Nb2CGe (R-3m)

Nb2CGe was built from Nb2CSi (R-3m; itself made from TaC by substitution) by replacing Si by Ge.

VASP relaxed the cell in r2SCAN, with PBE PAW potentials (C, Ge_d, Nb_sv), a 520 eV cutoff, Gaussian smearing of 0.1 eV. A copy was also relaxed with the machine-learned potential SevenNet-0.

Computing times, on virtual CPUs of a shared server
Method | k-points | One run
r2SCAN (VASP) | 14×14×14 | not given
r2SCAN (GPAW) | 14×14×14 | 7 min on 8 CPUs
LAK (VASP) | 14×14×14 | not given
SevenNet-0 | n/a | under 1 s on 1 CPU
One run is the wall time to compute the 4-atom cell from scratch, at fixed geometry with those k-points, plus any analysis of its bands, orbitals and charges, which differs between methods.

The density of states is a broadened average over interpolated bands, and can be 20% or more from the value at the Fermi level itself. The formation energy's elemental references include diamond-cubic C. The Fermi velocity is from interpolated bands, which at times puts it 10 to 20% too low.

data_Nb2CGe
_symmetry_space_group_name_H-M 'R-3m'
_symmetry_Int_Tables_number 166
_cell_length_a 3.225
_cell_length_b 3.225
_cell_length_c 19.428
_cell_angle_alpha 90
_cell_angle_beta 90
_cell_angle_gamma 120
loop_
_atom_site_label
_atom_site_fract_x
_atom_site_fract_y
_atom_site_fract_z
C1 0 0 0
Ge1 0 0 0.5
Nb1 0 0 0.274

At 0 K, SevenNet-0 finds no imaginary vibration in a supercell of 16 atoms.

Formation energy (eV/atom): r2SCAN gives −0.497, SevenNet-0 gives −0.549
Volume per atom (Å³): r2SCAN gives 14.58, SevenNet-0 gives 14.68
Bulk modulus (GPa): SevenNet-0 gives 186
Density of states at E_F (states/eV per atom): r2SCAN gives 0.56
Mean Fermi velocity (10⁵ m/s): r2SCAN gives 5.1

It has no band gap in r2SCAN, and the states at the Fermi level are mainly Nb d.

A sample of this composition has been made, with a cell that fits P63/mmc (Rackl, 2020).